Relaxed structures: ZnTe

The amount of Li in strained ZnTe was varied, by putting it in place of one Zn atom in cells of 32, 16 and 8 atoms. In each cell the atoms and the lattice normal to the strained plane relaxed.

ZnTe (I-4m2), under +1.5% of biaxial strain in the (001) plane, relaxed in PBEsol (GPAW):
{"group": "I-4m2", "cell": {"a": 4.355, "c": 5.933}, "sites": [["Te", "2c", 0, 0.5, 0.25], ["Zn", "2b", 0, 0, 0.5]]}

Li substituting for Zn in ZnTe (I-4m2), under +1.5% of biaxial strain in the (001) plane, 6.25% Li, relaxed in PBEsol (GPAW):
{"group": "I-42m", "cell": {"a": 12.319, "c": 11.849}, "sites": [["Li", "2b", 0, 0, 0.5], ["Te", "8i", 0.1237, 0.1237, 0.8733], ["Te", "8i", 0.1274, 0.1274, 0.3745], ["Te", "16j", 0.1244, 0.3743, 0.6242], ["Zn", "2a", 0, 0, 0], ["Zn", "4c", 0, 0.5, 0], ["Zn", "8i", 0.249, 0.249, 0.9971], ["Zn", "16j", 0.0029, 0.2499, 0.2507]]}

Li substituting for Zn in ZnTe (I-4m2), under +1.5% of biaxial strain in the (001) plane, 12.5% Li, relaxed in PBEsol (GPAW):
{"group": "I-4m2", "cell": {"a": 8.711, "c": 11.832}, "sites": [["Li", "2c", 0, 0.5, 0.25], ["Te", "8i", 0, 0.2489, 0.3742], ["Te", "8i", 0, 0.2495, 0.876], ["Zn", "2d", 0, 0.5, 0.75], ["Zn", "4e", 0, 0, 0.2534], ["Zn", "8g", 0.2457, 0.2457, 0.5]]}

Li substituting for Zn in ZnTe (I-4m2), under +1.5% of biaxial strain in the (001) plane, 25% Li, relaxed in PBEsol (GPAW):
{"group": "I-42m", "cell": {"a": 6.16, "c": 11.851}, "sites": [["Li", "2b", 0, 0, 0.5], ["Te", "8i", 0.2451, 0.2451, 0.1263], ["Zn", "2a", 0, 0, 0], ["Zn", "4d", 0, 0.5, 0.25]]}
